Relaxed structures: ZrTi3Ge4Si4

In ZrTi3Ge4Si4, every Zr atom was replaced by Nb, Hf or Ta. Each began in the structure of ZrTi3Ge4Si4, and the atoms and the lattice relaxed within its symmetry.

NbTi3Ge4Si4 (C2), relaxed in r2SCAN (VASP):
{"group": "C2", "cell": {"a": 8.454, "b": 4.915, "c": 8.671, "beta": 90.1}, "sites": [["Ge", "4c", 0.0881, 0.2598, 0.2509], ["Ge", "4c", 0.1631, 0.9945, 0.9964], ["Nb", "2b", 0, 0.9969, 0.5], ["Si", "4c", 0.0894, 0.7399, 0.7472], ["Si", "4c", 0.1645, 0.5043, 0.5025], ["Ti", "2a", 0, 0.5036, 0], ["Ti", "4c", 0.2492, 0.7512, 0.2534]]}

NbTi3Ge4Si4 (C2), relaxed in PBEsol (VASP):
{"group": "C2", "cell": {"a": 8.379, "b": 4.887, "c": 8.649, "beta": 90.1}, "sites": [["Ge", "4c", 0.0868, 0.2592, 0.2505], ["Ge", "4c", 0.1645, 0.9947, 0.9967], ["Nb", "2b", 0, 0.9971, 0.5], ["Si", "4c", 0.0877, 0.7405, 0.7478], ["Si", "4c", 0.1655, 0.5041, 0.5024], ["Ti", "2a", 0, 0.5037, 0], ["Ti", "4c", 0.2492, 0.7512, 0.2533]]}

HfTi3Ge4Si4 (C2), relaxed in PBEsol (VASP):
{"group": "C2", "cell": {"a": 8.431, "b": 4.943, "c": 8.717, "beta": 90.05}, "sites": [["Ge", "4c", 0.0857, 0.2595, 0.2479], ["Ge", "4c", 0.1653, 0.9945, 0.9967], ["Hf", "2b", 0, 0.9989, 0.5], ["Si", "4c", 0.0872, 0.7392, 0.7506], ["Si", "4c", 0.164, 0.5046, 0.5028], ["Ti", "2a", 0, 0.5041, 0], ["Ti", "4c", 0.2487, 0.7506, 0.2528]]}

TaTi3Ge4Si4 (C2), relaxed in PBEsol (VASP):
{"group": "C2", "cell": {"a": 8.374, "b": 4.884, "c": 8.645, "beta": 90.1}, "sites": [["Ge", "4c", 0.0871, 0.2596, 0.2501], ["Ge", "4c", 0.1643, 0.9948, 0.9967], ["Si", "4c", 0.088, 0.7402, 0.7481], ["Si", "4c", 0.1653, 0.5039, 0.5024], ["Ta", "2b", 0, 0.9971, 0.5], ["Ti", "2a", 0, 0.5036, 0], ["Ti", "4c", 0.2493, 0.7511, 0.2537]]}
